Relaxed structures: Mn3Ga

One point defect at a time was put into Mn3Ga: Mn vacancy (site 1 of 2); Ga vacancy. The perfect cell has 32 atoms. Its lattice was held, and the atoms relaxed.

A neutral Mn vacancy (site 1 of 2) in Mn3Ga (I4/mmm), 32-atom cell, spin-polarized, relaxed in PBEsol (GPAW):
{"group": "I-4m2", "cell": {"a": 7.451, "c": 13.902}, "sites": [["Ga", "8i", 0, 0.2526, 0.377], ["Ga", "8i", 0, 0.259, 0.8698], ["Mn", "2a", 0, 0, 0], ["Mn", "2b", 0, 0, 0.5], ["Mn", "2c", 0, 0.5, 0.25], ["Mn", "4e", 0, 0, 0.2477], ["Mn", "4f", 0, 0.5, 0.5029], ["Mn", "8g", 0.2474, 0.2474, 0], ["Mn", "8h", 0.2449, 0.2551, 0.25], ["Mn", "8i", 0, 0.2462, 0.1232], ["Mn", "8i", 0, 0.247, 0.628]]}

A neutral Ga vacancy in Mn3Ga (I4/mmm), 32-atom cell, spin-polarized, relaxed in PBEsol (GPAW):
{"group": "I4/mmm", "cell": {"a": 7.451, "c": 13.902}, "sites": [["Ga", "2b", 0, 0, 0.5], ["Ga", "4c", 0, 0.5, 0], ["Ga", "8f", 0.25, 0.25, 0.25], ["Mn", "4d", 0, 0.5, 0.25], ["Mn", "4e", 0, 0, 0.2447], ["Mn", "8h", 0.245, 0.245, 0], ["Mn", "16n", 0, 0.2444, 0.1198], ["Mn", "16n", 0, 0.25, 0.3746]]}
